Relaxed structures: Cu

A uniaxial stress strained pure Cu along [110]. Positive strain is tensile. The atoms and the rest of the lattice relaxed, so that the only stress is the imposed one.

Cu (Fm-3m), -0.8% uniaxial strain along [110], relaxed in PBEsol:
{"group": "Immm", "cell": {"a": 2.499, "b": 2.516, "c": 3.584}, "sites": [["Cu", "2a", 0, 0, 0]]}

Cu (Fm-3m), +0.8% uniaxial strain along [110], relaxed in PBEsol:
{"group": "Immm", "cell": {"a": 2.52, "b": 2.539, "c": 3.542}, "sites": [["Cu", "2a", 0, 0, 0]]}

Cu (Fm-3m), +1.6% uniaxial strain along [110], relaxed in PBEsol:
{"group": "Immm", "cell": {"a": 2.521, "b": 2.559, "c": 3.518}, "sites": [["Cu", "2a", 0, 0, 0]]}

Cu (Fm-3m), +1.6% uniaxial strain along [110], other dimensions held, relaxed in PBEsol:
{"group": "Immm", "cell": {"a": 2.519, "b": 2.559, "c": 3.562}, "sites": [["Cu", "2a", 0, 0, 0]]}
